Relaxed structures: PtNi3SiGe3

Biaxial strain was applied to PtNi3SiGe3 in the (001) plane. Positive strain is tensile. Indices refer to the conventional cell of the ordered crystal (Pm). The atoms and the rest of the lattice relaxed, so that the only stress is the imposed one.

PtNi3SiGe3 (Pm), relaxed in PBEsol (Quantum ESPRESSO):
{"group": "Pm", "cell": {"a": 5.362, "b": 3.476, "c": 5.821, "beta": 90.03}, "sites": [["Ge", "1a", 0.1908, 0, 0.5966], ["Ge", "1a", 0.6826, 0, 0.8938], ["Ge", "1b", 0.3289, 0.5, 0.0803], ["Ni", "1a", 0.5098, 0, 0.3201], ["Ni", "1b", 0.494, 0.5, 0.683], ["Ni", "1b", 0.9927, 0.5, 0.8036], ["Pt", "1a", 0.9961, 0, 0.1958], ["Si", "1b", 0.8052, 0.5, 0.4268]]}

PtNi3SiGe3 (Pm), -1% biaxial strain in the (001) plane, relaxed in PBEsol (Quantum ESPRESSO):
{"group": "Pm", "cell": {"a": 5.308, "b": 3.441, "c": 5.885, "beta": 90.15}, "sites": [["Ge", "1a", 0.1901, 0, 0.5947], ["Ge", "1a", 0.6836, 0, 0.8951], ["Ge", "1b", 0.3299, 0.5, 0.078], ["Ni", "1a", 0.509, 0, 0.3201], ["Ni", "1b", 0.4938, 0.5, 0.6837], ["Ni", "1b", 0.993, 0.5, 0.8032], ["Pt", "1a", 0.9962, 0, 0.1967], ["Si", "1b", 0.8043, 0.5, 0.4285]]}

PtNi3SiGe3 (Pm), -2% biaxial strain in the (001) plane, relaxed in PBEsol (Quantum ESPRESSO):
{"group": "Pm", "cell": {"a": 5.255, "b": 3.406, "c": 5.952, "beta": 90.27}, "sites": [["Ge", "1a", 0.1897, 0, 0.5926], ["Ge", "1a", 0.6844, 0, 0.8967], ["Ge", "1b", 0.3308, 0.5, 0.0758], ["Ni", "1a", 0.5083, 0, 0.32], ["Ni", "1b", 0.4939, 0.5, 0.6845], ["Ni", "1b", 0.9934, 0.5, 0.8024], ["Pt", "1a", 0.9962, 0, 0.1978], ["Si", "1b", 0.8034, 0.5, 0.4303]]}

PtNi3SiGe3 (Pm), -3% biaxial strain in the (001) plane, relaxed in PBEsol (Quantum ESPRESSO):
{"group": "Pm", "cell": {"a": 5.201, "b": 3.371, "c": 6.025, "beta": 90.4}, "sites": [["Ge", "1a", 0.1896, 0, 0.5904], ["Ge", "1a", 0.6856, 0, 0.8984], ["Ge", "1b", 0.3315, 0.5, 0.0735], ["Ni", "1a", 0.5073, 0, 0.3195], ["Ni", "1b", 0.494, 0.5, 0.6856], ["Ni", "1b", 0.994, 0.5, 0.8011], ["Pt", "1a", 0.996, 0, 0.1992], ["Si", "1b", 0.802, 0.5, 0.4322]]}

PtNi3SiGe3 (Pm), -3% biaxial strain in the (001) plane, other dimensions held, relaxed in PBEsol (Quantum ESPRESSO):
{"group": "Pm", "cell": {"a": 5.201, "b": 3.371, "c": 5.821, "beta": 90.03}, "sites": [["Ge", "1a", 0.1867, 0, 0.594], ["Ge", "1a", 0.6809, 0, 0.8948], ["Ge", "1b", 0.3347, 0.5, 0.0771], ["Ni", "1a", 0.5104, 0, 0.3214], ["Ni", "1b", 0.4907, 0.5, 0.6819], ["Ni", "1b", 0.9919, 0.5, 0.8058], ["Pt", "1a", 0.9985, 0, 0.1943], ["Si", "1b", 0.8062, 0.5, 0.4307]]}
